Relaxed structures: CuAl7

In CuAl7, one Al atom in 21 (site 1 of 4) was replaced by Si, Cd or In. All runs used one cell of 24 atoms, in which the atoms and the lattice relaxed.

CuAl7 (C2/m), relaxed in PBEsol (VASP):
{"group": "C2/m", "cell": {"a": 12.082, "b": 2.826, "c": 9.249, "beta": 128.4}, "sites": [["Al", "2a", 0, 0, 0], ["Al", "4i", 0.1191, 0, 0.3782], ["Al", "4i", 0.1263, 0.5, 0.8746], ["Al", "4i", 0.2417, 0, 0.7392], ["Cu", "2d", 0, 0.5, 0.5]]}

CuAl7 (C2/m), relaxed in r2SCAN (VASP):
{"group": "C2/m", "cell": {"a": 12.05, "b": 2.814, "c": 9.21, "beta": 128.56}, "sites": [["Al", "2a", 0, 0, 0], ["Al", "4i", 0.1195, 0, 0.3776], ["Al", "4i", 0.1264, 0.5, 0.8749], ["Al", "4i", 0.2425, 0, 0.7402], ["Cu", "2d", 0, 0.5, 0.5]]}

CuAl7 (C2/m), relaxed in PBE+D4 (CP2K):
{"group": "C2/m", "cell": {"a": 12.035, "b": 2.801, "c": 9.18, "beta": 128.51}, "sites": [["Al", "2a", 0, 0, 0], ["Al", "4i", 0.1201, 0, 0.3774], ["Al", "4i", 0.1262, 0.5, 0.8746], ["Al", "4i", 0.2433, 0, 0.7412], ["Cu", "2d", 0, 0.5, 0.5]]}

Si substituting for Al (site 1 of 4) in CuAl7 (C2/m), 1 in 21, relaxed in PBEsol (VASP):
24
Lattice="-6.0419 -4.2097 0.0262 -6.0419 4.2097 0.0262 -0.286 -4.2097 -7.2382" pbc="T T T"
Al -8.57 -4.21 -6.3
Al -2.54 -2.813 -6.329
Al -8.582 -1.397 -6.303
Al -4.706 -4.21 -5.331
Al -10.753 -2.8 -5.308
Al -4.711 -1.41 -5.334
Al -7.06 -5.618 -4.468
Al -7.06 -2.801 -4.468
Al -7.066 0 -4.473
Cu -9.205 -4.21 -3.631
Cu -3.163 -2.803 -3.581
Cu -9.205 -1.406 -3.555
Al -5.324 -4.21 -2.714
Al -5.29 -1.392 -2.702
Al -5.29 1.392 -2.702
Al -1.642 -1.393 -1.874
Al -7.684 -2.817 -1.848
Al -7.651 0 -1.849
Al -3.797 -2.8 -0.891
Al -9.839 -1.409 -0.865
Si -3.78 0 -0.895
Al -6.031 -1.397 0.021
Al -0.007 0 -0.005
Al -6.031 1.397 0.021

Cd substituting for Al (site 1 of 4) in CuAl7 (C2/m), 1 in 21, relaxed in PBEsol (VASP):
24
Lattice="-6.0251 -4.2659 0.0224 -6.0251 4.2659 0.0224 -0.2908 -4.2659 -7.3375" pbc="T T T"
Al -6.351 -5.71 -7.303
Al -0.306 -4.266 -7.331
Al -6.351 -2.821 -7.303
Al -8.557 -4.266 -6.379
Al -2.529 -2.832 -6.361
Al -8.554 -1.434 -6.339
Al -4.713 -4.266 -5.35
Al -10.737 -2.85 -5.382
Al -4.712 -1.416 -5.405
Al -7.048 -5.683 -4.529
Al -7.048 -2.849 -4.529
Al -7.05 0 -4.523
Cu -9.167 -4.266 -3.723
Cu -3.159 -2.842 -3.669
Cu -9.184 -1.424 -3.647
Al -5.291 -1.441 -2.784
Al -5.291 1.441 -2.784
Al -5.287 -4.266 -2.738
Al -7.607 -2.819 -1.913
Al -1.582 -1.447 -1.935
Al -7.635 0 -1.9
Al -3.778 -2.873 -0.906
Al -9.803 -1.392 -0.884
Cd -3.775 0 -0.911

Cd substituting for Al (site 1 of 4) in CuAl7 (C2/m), 1 in 21, relaxed in PBE+D4 (CP2K):
24
Lattice="-6.0189 -4.2311 0.0085 -6.0189 4.2311 0.0085 -0.3072 -4.2311 -7.272" pbc="T T T"
Al -0.324 -4.231 -7.262
Al -6.366 -5.666 -7.248
Al -6.366 -2.796 -7.248
Al -8.561 -4.231 -6.349
Al -2.536 -2.805 -6.305
Al -8.555 -1.426 -6.297
Al -10.749 -2.825 -5.379
Al -4.73 -1.407 -5.388
Al -4.721 -4.231 -5.317
Al -7.032 -5.634 -4.512
Al -7.032 -2.828 -4.512
Al -7.04 0 -4.504
Cu -9.17 -4.231 -3.732
Cu -3.16 -2.802 -3.631
Cu -9.179 -1.429 -3.623
Al -5.317 -1.432 -2.773
Al -5.317 1.432 -2.773
Al -5.304 -4.231 -2.716
Al -7.587 -2.795 -1.896
Al -1.568 -1.436 -1.905
Al -7.624 0 -1.883
Al -3.78 -2.855 -0.907
Al -9.799 -1.376 -0.899
Cd -3.777 0 -0.916

In substituting for Al (site 1 of 4) in CuAl7 (C2/m), 1 in 21, relaxed in PBEsol (VASP):
24
Lattice="-6.0568 -4.2755 0.0094 -6.0568 4.2755 0.0094 -0.3082 -4.2755 -7.3395" pbc="T T T"
Al -6.414 -5.726 -7.305
Al -0.335 -4.275 -7.331
Al -6.414 -2.825 -7.305
Al -8.618 -4.275 -6.399
Al -2.555 -2.829 -6.343
Al -8.612 -1.446 -6.333
Al -10.811 -2.85 -5.431
Al -4.754 -1.425 -5.44
Al -4.745 -4.275 -5.347
Al -7.095 -5.687 -4.545
Al -7.095 -2.864 -4.545
Al -7.096 0 -4.537
Cu -9.233 -4.275 -3.782
Cu -3.178 -2.846 -3.657
Cu -9.234 -1.429 -3.648
Al -5.336 -1.461 -2.825
Al -5.336 1.461 -2.825
Al -5.326 -4.275 -2.744
Al -7.626 -2.811 -1.922
Al -1.569 -1.464 -1.931
Al -7.665 0 -1.903
Al -3.799 -2.892 -0.917
Al -9.856 -1.383 -0.908
In -3.793 0 -0.94

In substituting for Al (site 1 of 4) in CuAl7 (C2/m), 1 in 21, relaxed in r2SCAN (VASP):
24
Lattice="-6.0539 -4.259 0.0123 -6.0539 4.259 0.0123 -0.3044 -4.259 -7.2882" pbc="T T T"
Al -0.328 -4.259 -7.279
Al -6.408 -5.705 -7.248
Al -6.408 -2.813 -7.248
Al -8.609 -4.259 -6.355
Al -2.547 -2.815 -6.302
Al -8.601 -1.444 -6.289
Al -10.802 -2.84 -5.394
Al -4.748 -1.419 -5.406
Al -4.744 -4.259 -5.314
Al -7.081 -5.665 -4.513
Al -7.081 -2.853 -4.513
Al -7.081 0 -4.508
Cu -9.22 -4.259 -3.748
Cu -3.175 -2.835 -3.63
Cu -9.229 -1.424 -3.618
Al -5.349 -1.458 -2.8
Al -5.349 1.458 -2.8
Al -5.334 -4.259 -2.72
Al -7.616 -2.8 -1.895
Al -1.562 -1.459 -1.907
Al -7.659 0 -1.877
Al -3.799 -2.884 -0.908
Al -9.853 -1.375 -0.896
In -3.794 0 -0.933
